Relaxed structures: Ta6CrRu

Films of Ta6CrRu with (100) faces were cut to different thicknesses. Each has the bulk's composition, and bare surfaces. Indices refer to the conventional cell of the ordered crystal (I4/mmm). On the tetragonal axes of the simpler crystal in which Cr and Ru aren't told apart, (100) is of the type {110}. The in-plane lattice was held at the bulk's, and all atoms relaxed.

Ta6CrRu (I4/mmm), relaxed in PBEsol:
{"group": "I4/mmm", "cell": {"a": 4.474, "c": 13.002}, "sites": [["Cr", "2a", 0, 0, 0], ["Ru", "2b", 0, 0, 0.5], ["Ta", "4e", 0, 0, 0.2472], ["Ta", "8g", 0, 0.5, 0.1183]]}

Ta6CrRu (I4/mmm), relaxed in r2SCAN+rVV10:
{"group": "I4/mmm", "cell": {"a": 4.481, "c": 13.11}, "sites": [["Cr", "2a", 0, 0, 0], ["Ru", "2b", 0, 0, 0.5], ["Ta", "4e", 0, 0, 0.2474], ["Ta", "8g", 0, 0.5, 0.1176]]}

The (100) surface of Ta6CrRu (I4/mmm), 4.5 Å film, relaxed in r2SCAN:
16
Lattice="13.1571 0 0 0 4.493 0 0 0 15.237" pbc="T T F"
Ta 1.526 0 6.563
Ta 5.036 0 6.595
Ta 8.122 0 6.595
Ta 11.631 0 6.563
Ru 0 2.246 6.645
Ta 3.335 2.246 6.553
Ta 9.822 2.246 6.553
Cr 6.579 2.246 6.716
Cr 0 0 8.521
Ru 6.579 0 8.592
Ta 1.543 2.246 8.642
Ta 11.614 2.246 8.642
Ta 3.244 0 8.684
Ta 9.913 0 8.684
Ta 5.053 2.246 8.674
Ta 8.105 2.246 8.674

The (100) surface of Ta6CrRu (I4/mmm), 4.5 Å film, relaxed in PBEsol:
16
Lattice="13.0009 0 0 0 4.4744 0 0 0 15.237" pbc="T T F"
Ta 3.288 2.237 6.549
Ta 9.713 2.237 6.549
Ta 1.522 0 6.562
Ta 4.963 0 6.6
Ta 8.038 0 6.6
Ta 11.478 0 6.562
Ru 0 2.237 6.641
Cr 6.5 2.237 6.741
Cr 0 0 8.496
Ru 6.5 0 8.596
Ta 1.538 2.237 8.637
Ta 11.463 2.237 8.637
Ta 3.212 0 8.688
Ta 9.789 0 8.688
Ta 4.978 2.237 8.676
Ta 8.023 2.237 8.676

The (100) surface of Ta6CrRu (I4/mmm), 4.5 Å film, relaxed in r2SCAN+rVV10:
16
Lattice="13.1067 0 0 0 4.4817 0 0 0 15.237" pbc="T T F"
Ta 3.319 2.241 6.546
Ta 9.787 2.241 6.546
Ta 1.525 0 6.562
Ta 5.013 0 6.592
Ta 8.093 0 6.592
Ta 11.582 0 6.562
Ru 0 2.241 6.645
Cr 6.553 2.241 6.713
Cr 0 0 8.524
Ru 6.553 0 8.592
Ta 1.54 2.241 8.645
Ta 11.567 2.241 8.645
Ta 3.234 0 8.691
Ta 9.873 0 8.691
Ta 5.028 2.241 8.675
Ta 8.078 2.241 8.675

The (100) surface of Ta6CrRu (I4/mmm), 6.7 Å film, relaxed in r2SCAN:
24
Lattice="13.1571 0 0 0 4.493 0 0 0 17.4741" pbc="T T F"
Ta 1.524 0 6.538
Ta 5.051 0 6.514
Ta 8.106 0 6.514
Ta 11.633 0 6.538
Ta 3.34 2.246 6.481
Ta 9.817 2.246 6.481
Ru 0 2.246 6.69
Cr 6.579 2.246 6.662
Cr 0 0 8.737
Ta 3.268 0 8.737
Ru 6.579 0 8.737
Ta 9.889 0 8.737
Ta 1.595 2.246 8.737
Ta 4.999 2.246 8.737
Ta 8.158 2.246 8.737
Ta 11.562 2.246 8.737
Ru 0 2.246 10.784
Cr 6.579 2.246 10.812
Ta 1.524 0 10.936
Ta 11.633 0 10.936
Ta 5.051 0 10.96
Ta 8.106 0 10.96
Ta 3.34 2.246 10.993
Ta 9.817 2.246 10.993

The (100) surface of Ta6CrRu (I4/mmm), 6.7 Å film, relaxed in PBEsol:
24
Lattice="13.0009 0 0 0 4.4744 0 0 0 17.4741" pbc="T T F"
Ta 1.513 0 6.546
Ta 4.984 0 6.519
Ta 8.017 0 6.519
Ta 11.488 0 6.546
Ta 3.303 2.237 6.489
Ta 9.698 2.237 6.489
Ru 0 2.237 6.696
Cr 6.5 2.237 6.679
Cr 0 0 8.737
Ta 3.232 0 8.737
Ru 6.5 0 8.737
Ta 9.769 0 8.737
Ta 1.585 2.237 8.737
Ta 4.932 2.237 8.737
Ta 8.069 2.237 8.737
Ta 11.416 2.237 8.737
Ru 0 2.237 10.779
Cr 6.5 2.237 10.795
Ta 1.513 0 10.928
Ta 11.488 0 10.928
Ta 4.984 0 10.955
Ta 8.017 0 10.955
Ta 3.303 2.237 10.985
Ta 9.698 2.237 10.985

The (100) surface of Ta6CrRu (I4/mmm), 6.7 Å film, relaxed in r2SCAN+rVV10:
24
Lattice="13.1067 0 0 0 4.4817 0 0 0 17.4741" pbc="T T F"
Ta 1.52 0 6.536
Ta 5.03 0 6.514
Ta 8.076 0 6.514
Ta 11.586 0 6.536
Ta 3.325 2.241 6.481
Ta 9.782 2.241 6.481
Ru 0 2.241 6.69
Cr 6.553 2.241 6.663
Cr 0 0 8.737
Ta 3.255 0 8.737
Ru 6.553 0 8.737
Ta 9.851 0 8.737
Ta 1.589 2.241 8.737
Ta 4.979 2.241 8.737
Ta 8.128 2.241 8.737
Ta 11.518 2.241 8.737
Ru 0 2.241 10.784
Cr 6.553 2.241 10.811
Ta 1.52 0 10.938
Ta 11.586 0 10.938
Ta 5.03 0 10.96
Ta 8.076 0 10.96
Ta 3.325 2.241 10.993
Ta 9.782 2.241 10.993

The (100) surface of Ta6CrRu (I4/mmm), 8.9 Å film, relaxed in r2SCAN:
32
Lattice="13.1571 0 0 0 4.493 0 0 0 19.7111" pbc="T T F"
Ta 1.521 0 6.538
Ta 5.057 0 6.531
Ta 8.1 0 6.531
Ta 11.636 0 6.538
Ta 3.33 2.246 6.544
Ta 9.827 2.246 6.544
Ru 0 2.246 6.673
Cr 6.579 2.246 6.693
Cr 0 0 8.695
Ta 3.269 0 8.701
Ru 6.579 0 8.731
Ta 9.888 0 8.701
Ta 1.567 2.246 8.716
Ta 5.022 2.246 8.739
Ta 8.135 2.246 8.739
Ta 11.59 2.246 8.716
Ta 1.557 0 10.972
Ta 5.012 0 10.996
Ta 8.145 0 10.996
Ta 11.6 0 10.972
Ru 0 2.246 10.98
Ta 3.309 2.246 11.01
Cr 6.579 2.246 11.016
Ta 9.848 2.246 11.01
Cr 0 0 13.018
Ru 6.579 0 13.038
Ta 3.248 0 13.167
Ta 9.909 0 13.167
Ta 1.521 2.246 13.181
Ta 5.058 2.246 13.173
Ta 8.099 2.246 13.173
Ta 11.636 2.246 13.181

The (100) surface of Ta6CrRu (I4/mmm), 8.9 Å film, relaxed in PBEsol:
32
Lattice="13.0009 0 0 0 4.4744 0 0 0 19.7111" pbc="T T F"
Ta 4.991 0 6.547
Ta 8.01 0 6.547
Ta 3.293 2.237 6.541
Ta 9.708 2.237 6.541
Ta 1.511 0 6.55
Ta 11.49 0 6.55
Ru 0 2.237 6.676
Cr 6.5 2.237 6.712
Cr 0 0 8.688
Ta 3.231 0 8.713
Ru 6.5 0 8.743
Ta 9.77 0 8.713
Ta 1.559 2.237 8.717
Ta 4.95 2.237 8.745
Ta 8.05 2.237 8.745
Ta 11.441 2.237 8.717
Ta 1.55 0 10.966
Ta 4.941 0 10.995
Ta 8.06 0 10.995
Ta 11.451 0 10.966
Ru 0 2.237 10.968
Ta 3.27 2.237 10.998
Cr 6.5 2.237 11.023
Ta 9.731 2.237 10.998
Cr 0 0 12.999
Ru 6.5 0 13.036
Ta 3.208 0 13.17
Ta 9.793 0 13.17
Ta 1.51 2.237 13.164
Ta 4.99 2.237 13.161
Ta 8.011 2.237 13.161
Ta 11.491 2.237 13.164

The (100) surface of Ta6CrRu (I4/mmm), 8.9 Å film, relaxed in r2SCAN+rVV10:
32
Lattice="13.1067 0 0 0 4.4817 0 0 0 19.7111" pbc="T T F"
Ta 1.519 0 6.539
Ta 5.036 0 6.532
Ta 8.071 0 6.532
Ta 11.588 0 6.539
Ta 3.316 2.241 6.544
Ta 9.79 2.241 6.544
Ru 0 2.241 6.676
Cr 6.553 2.241 6.694
Cr 0 0 8.7
Ta 3.257 0 8.705
Ru 6.553 0 8.734
Ta 9.85 0 8.705
Ta 1.562 2.241 8.72
Ta 5.001 2.241 8.741
Ta 8.106 2.241 8.741
Ta 11.545 2.241 8.72
Ta 1.553 0 10.97
Ta 4.991 0 10.992
Ta 8.115 0 10.992
Ta 11.554 0 10.97
Ru 0 2.241 10.977
Ta 3.297 2.241 11.006
Cr 6.553 2.241 11.011
Ta 9.81 2.241 11.006
Cr 0 0 13.017
Ru 6.553 0 13.035
Ta 3.237 0 13.168
Ta 9.87 0 13.168
Ta 1.518 2.241 13.179
Ta 5.035 2.241 13.172
Ta 8.072 2.241 13.172
Ta 11.589 2.241 13.179

The (100) surface of Ta6CrRu (I4/mmm), 11.2 Å film, relaxed in r2SCAN:
40
Lattice="13.1571 0 0 0 4.493 0 0 0 21.9482" pbc="T T F"
Ta 1.516 0 6.533
Ta 5.062 0 6.509
Ta 8.095 0 6.509
Ta 11.641 0 6.533
Ta 3.346 2.246 6.528
Ta 9.811 2.246 6.528
Ru 0 2.246 6.667
Cr 6.579 2.246 6.655
Cr 0 0 8.707
Ta 3.265 0 8.697
Ru 6.579 0 8.711
Ta 9.892 0 8.697
Ta 1.567 2.246 8.719
Ta 5.022 2.246 8.738
Ta 8.135 2.246 8.738
Ta 11.59 2.246 8.719
Ta 1.548 0 10.974
Ta 5.031 0 10.974
Ta 8.126 0 10.974
Ta 11.609 0 10.974
Ru 0 2.246 10.974
Ta 3.314 2.246 10.974
Cr 6.579 2.246 10.974
Ta 9.843 2.246 10.974
Cr 0 0 13.242
Ru 6.579 0 13.237
Ta 1.567 2.246 13.229
Ta 5.022 2.246 13.21
Ta 8.135 2.246 13.21
Ta 11.59 2.246 13.229
Ta 3.265 0 13.252
Ta 9.892 0 13.252
Ru 0 2.246 15.281
Cr 6.579 2.246 15.293
Ta 1.516 0 15.415
Ta 5.062 0 15.44
Ta 8.095 0 15.44
Ta 11.641 0 15.415
Ta 3.346 2.246 15.42
Ta 9.811 2.246 15.42

The (100) surface of Ta6CrRu (I4/mmm), 11.2 Å film, relaxed in PBEsol:
40
Lattice="13.0009 0 0 0 4.4744 0 0 0 21.9482" pbc="T T F"
Ta 4.989 0 6.528
Ta 8.012 0 6.528
Ta 3.305 2.237 6.536
Ta 9.696 2.237 6.536
Ta 1.511 0 6.552
Ta 11.49 0 6.552
Ru 0 2.237 6.681
Cr 6.5 2.237 6.68
Cr 0 0 8.713
Ta 3.226 0 8.708
Ru 6.5 0 8.724
Ta 9.775 0 8.708
Ta 1.558 2.237 8.729
Ta 4.952 2.237 8.746
Ta 8.049 2.237 8.746
Ta 11.443 2.237 8.729
Ta 1.541 0 10.974
Ta 4.96 0 10.974
Ta 8.041 0 10.974
Ta 11.459 0 10.974
Ru 0 2.237 10.974
Ta 3.277 2.237 10.974
Cr 6.5 2.237 10.974
Ta 9.724 2.237 10.974
Cr 0 0 13.235
Ta 3.226 0 13.24
Ru 6.5 0 13.224
Ta 9.775 0 13.24
Ta 1.558 2.237 13.219
Ta 4.952 2.237 13.202
Ta 8.049 2.237 13.202
Ta 11.443 2.237 13.219
Ru 0 2.237 15.267
Cr 6.5 2.237 15.268
Ta 1.511 0 15.397
Ta 4.989 0 15.42
Ta 8.012 0 15.42
Ta 11.49 0 15.397
Ta 3.305 2.237 15.412
Ta 9.696 2.237 15.412

The (100) surface of Ta6CrRu (I4/mmm), 11.2 Å film, relaxed in r2SCAN+rVV10:
40
Lattice="13.1067 0 0 0 4.4817 0 0 0 21.9482" pbc="T T F"
Ta 1.514 0 6.537
Ta 5.04 0 6.513
Ta 8.067 0 6.513
Ta 11.592 0 6.537
Ta 3.331 2.241 6.531
Ta 9.775 2.241 6.531
Ru 0 2.241 6.673
Cr 6.553 2.241 6.66
Cr 0 0 8.713
Ta 3.253 0 8.702
Ru 6.553 0 8.717
Ta 9.854 0 8.702
Ta 1.562 2.241 8.725
Ta 5.001 2.241 8.743
Ta 8.106 2.241 8.743
Ta 11.545 2.241 8.725
Ta 1.544 0 10.974
Ta 5.01 0 10.974
Ta 8.097 0 10.974
Ta 11.563 0 10.974
Ru 0 2.241 10.974
Ta 3.301 2.241 10.974
Cr 6.553 2.241 10.974
Ta 9.806 2.241 10.974
Cr 0 0 13.235
Ta 3.253 0 13.246
Ru 6.553 0 13.231
Ta 9.854 0 13.246
Ta 1.562 2.241 13.223
Ta 5.001 2.241 13.205
Ta 8.106 2.241 13.205
Ta 11.545 2.241 13.223
Ru 0 2.241 15.275
Cr 6.553 2.241 15.288
Ta 1.514 0 15.411
Ta 5.04 0 15.435
Ta 8.067 0 15.435
Ta 11.592 0 15.411
Ta 3.331 2.241 15.417
Ta 9.775 2.241 15.417
